Relaxed structures: Pb2Zn3P2O2

A uniaxial stress strained Pb2Zn3P2O2 along [100]. Positive strain is tensile. Indices refer to the conventional cell of the ordered crystal (I4/mmm). The atoms and the rest of the lattice relaxed, so that the only stress is the imposed one.

Pb2Zn3P2O2 (I4/mmm), unstable to distortion according to a learned potential, relaxed in PBE+D3(BJ) (GPAW):
{"group": "I4/mmm", "cell": {"a": 4.052, "c": 18.023}, "sites": [["O", "4c", 0, 0.5, 0], ["P", "4e", 0, 0, 0.1702], ["Pb", "4e", 0, 0, 0.4084], ["Zn", "2a", 0, 0, 0], ["Zn", "4d", 0, 0.5, 0.25]]}

Pb2Zn3P2O2 (I4/mmm), -1.2% uniaxial strain along [100], relaxed in PBE+D3(BJ) (GPAW):
{"group": "Immm", "cell": {"a": 4.004, "b": 4.071, "c": 18.104}, "sites": [["O", "2b", 0, 0.5, 0.5], ["O", "2d", 0, 0.5, 0], ["P", "4i", 0, 0, 0.1702], ["Pb", "4i", 0, 0, 0.4085], ["Zn", "2a", 0, 0, 0], ["Zn", "4j", 0, 0.5, 0.2499]]}

Pb2Zn3P2O2 (I4/mmm), -2.4% uniaxial strain along [100], relaxed in PBE+D3(BJ) (GPAW):
{"group": "Immm", "cell": {"a": 3.955, "b": 4.091, "c": 18.184}, "sites": [["O", "2b", 0, 0.5, 0.5], ["O", "2d", 0, 0.5, 0], ["P", "4i", 0, 0, 0.1703], ["Pb", "4i", 0, 0, 0.4085], ["Zn", "2a", 0, 0, 0], ["Zn", "4j", 0, 0.5, 0.2497]]}

Pb2Zn3P2O2 (I4/mmm), -3.6% uniaxial strain along [100], relaxed in PBE+D3(BJ) (GPAW):
{"group": "Immm", "cell": {"a": 3.906, "b": 4.111, "c": 18.265}, "sites": [["O", "2b", 0, 0.5, 0.5], ["O", "2d", 0, 0.5, 0], ["P", "4i", 0, 0, 0.1703], ["Pb", "4i", 0, 0, 0.4085], ["Zn", "2a", 0, 0, 0], ["Zn", "4j", 0, 0.5, 0.2494]]}

Pb2Zn3P2O2 (I4/mmm), -3.6% uniaxial strain along [100], other dimensions held, relaxed in PBE+D3(BJ) (GPAW):
{"group": "Immm", "cell": {"a": 3.906, "b": 4.052, "c": 18.023}, "sites": [["O", "2b", 0, 0.5, 0.5], ["O", "2d", 0, 0.5, 0], ["P", "4i", 0, 0, 0.1695], ["Pb", "4i", 0, 0, 0.4079], ["Zn", "2a", 0, 0, 0], ["Zn", "4j", 0, 0.5, 0.2494]]}
